Relaxed structures: MnRu3

In MnRu3, every Ru atom was replaced by Zn or Ir. Each began in the structure of MnRu3, and the atoms and the lattice relaxed within its symmetry.

MnZn3 (P63/mmc), spin-polarized, relaxed in PBEsol (VASP):
{"group": "P6_3/mmc", "cell": {"a": 5.355, "c": 4.268}, "sites": [["Mn", "2d", "1/3", "2/3", 0.75], ["Zn", "6h", 0.1684, 0.3367, 0.25]]}

MnIr3 (P63/mmc), spin-polarized, not the ground state, relaxed in PBEsol (VASP):
{"group": "P6_3/mmc", "cell": {"a": 5.371, "c": 4.281}, "sites": [["Ir", "6h", 0.1691, 0.3382, 0.25], ["Mn", "2d", "1/3", "2/3", 0.75]]}
